Relaxed structures: CdHg3Se4

In strained CdHg3Se4, one Hg atom in 12 (site 2 of 2) was replaced by Mg or Ga. All runs used one cell of 32 atoms, in which the atoms and the lattice normal to the strained plane relaxed.

CdHg3Se4 (P-42m), under -0.5% of biaxial strain in the (001) plane, relaxed in LDA (CP2K):
{"group": "P-42m", "cell": {"a": 6.102, "c": 6.025}, "sites": [["Cd", "1c", 0, 0, 0.5], ["Hg", "1b", 0.5, 0.5, 0.5], ["Hg", "2e", 0, 0.5, 0], ["Se", "4n", 0.249, 0.249, 0.251]]}

Mg substituting for Hg (site 2 of 2) in CdHg3Se4 (P-42m), under -0.5% of biaxial strain in the (001) plane, 1 in 12, relaxed in PBEsol (VASP):
{"group": "I-42m", "cell": {"a": 12.204, "c": 12.286}, "sites": [["Cd", "8i", 0.2494, 0.2494, 0.0005], ["Hg", "2b", 0, 0, 0.5], ["Hg", "4c", 0, 0.5, 0], ["Hg", "16j", 0, 0.2489, 0.2483], ["Mg", "2a", 0, 0, 0], ["Se", "8i", 0.1226, 0.1226, 0.1205], ["Se", "8i", 0.1258, 0.1258, 0.6244], ["Se", "16j", 0.125, 0.3735, 0.3752]]}

Mg substituting for Hg (site 2 of 2) in CdHg3Se4 (P-42m), under -0.5% of biaxial strain in the (001) plane, 1 in 12, relaxed in LDA (CP2K):
{"group": "I-42m", "cell": {"a": 12.204, "c": 11.999}, "sites": [["Cd", "8i", 0.2496, 0.2496, 0.9999], ["Hg", "2b", 0, 0, 0.5], ["Hg", "4c", 0, 0.5, 0], ["Hg", "16j", 0.0002, 0.249, 0.7515], ["Mg", "2a", 0, 0, 0], ["Se", "8i", 0.1234, 0.1234, 0.1213], ["Se", "8i", 0.1257, 0.1257, 0.6244], ["Se", "16j", 0.1248, 0.3738, 0.375]]}

Ga substituting for Hg (site 2 of 2) in CdHg3Se4 (P-42m), under -0.5% of biaxial strain in the (001) plane, 1 in 12, relaxed in PBEsol (VASP):
{"group": "I-42m", "cell": {"a": 12.204, "c": 12.307}, "sites": [["Cd", "8i", 0.2467, 0.2467, 0.9983], ["Ga", "2a", 0, 0, 0], ["Hg", "2b", 0, 0, 0.5], ["Hg", "4c", 0, 0.5, 0], ["Hg", "16j", 0.0037, 0.2489, 0.7509], ["Se", "8i", 0.1159, 0.1159, 0.1163], ["Se", "8i", 0.1276, 0.1276, 0.6219], ["Se", "16j", 0.1242, 0.3725, 0.3744]]}

Ga substituting for Hg (site 2 of 2) in CdHg3Se4 (P-42m), under -0.5% of biaxial strain in the (001) plane, 1 in 12, relaxed in LDA (CP2K):
{"group": "I-42m", "cell": {"a": 12.204, "c": 12.012}, "sites": [["Cd", "8i", 0.2467, 0.2467, 0.9981], ["Ga", "2a", 0, 0, 0], ["Hg", "2b", 0, 0, 0.5], ["Hg", "4c", 0, 0.5, 0], ["Hg", "16j", 0.0031, 0.2486, 0.7507], ["Se", "8i", 0.1162, 0.1162, 0.1171], ["Se", "8i", 0.1275, 0.1275, 0.6218], ["Se", "16j", 0.1243, 0.373, 0.3743]]}
